Relaxed structures: HfN

Biaxial strain was applied to HfN in the (001) plane. Positive strain is tensile. The atoms and the rest of the lattice relaxed, so that the only stress is the imposed one.

HfN (Fm-3m), relaxed in PBE+rVV10L (VASP):
{"group": "Fm-3m", "cell": {"a": 4.525}, "sites": [["Hf", "4a", 0, 0, 0], ["N", "4b", 0, 0, 0.5]]}

HfN (Fm-3m), +0.75% biaxial strain in the (001) plane, relaxed in PBE (our DFT code):
{"group": "I4/mmm", "cell": {"a": 3.24, "c": 4.535}, "sites": [["Hf", "2a", 0, 0, 0], ["N", "2b", 0, 0, 0.5]]}

HfN (Fm-3m), +1.5% biaxial strain in the (001) plane, relaxed in PBE (our DFT code):
{"group": "I4/mmm", "cell": {"a": 3.264, "c": 4.523}, "sites": [["Hf", "2a", 0, 0, 0], ["N", "2b", 0, 0, 0.5]]}

HfN (Fm-3m), +2.25% biaxial strain in the (001) plane, relaxed in PBE (our DFT code):
{"group": "I4/mmm", "cell": {"a": 3.288, "c": 4.51}, "sites": [["Hf", "2a", 0, 0, 0], ["N", "2b", 0, 0, 0.5]]}

HfN (Fm-3m), +2.25% biaxial strain in the (001) plane, relaxed in PBE+rVV10L (VASP):
{"group": "I4/mmm", "cell": {"a": 3.272, "c": 4.489}, "sites": [["Hf", "2a", 0, 0, 0], ["N", "2b", 0, 0, 0.5]]}

HfN (Fm-3m), +2.25% biaxial strain in the (001) plane, relaxed in r2SCAN (VASP):
{"group": "I4/mmm", "cell": {"a": 3.262, "c": 4.473}, "sites": [["Hf", "2a", 0, 0, 0], ["N", "2b", 0, 0, 0.5]]}

HfN (Fm-3m), +2.25% biaxial strain in the (001) plane, other dimensions held, relaxed in PBE (our DFT code):
{"group": "I4/mmm", "cell": {"a": 3.288, "c": 4.548}, "sites": [["Hf", "2a", 0, 0, 0], ["N", "2b", 0, 0, 0.5]]}
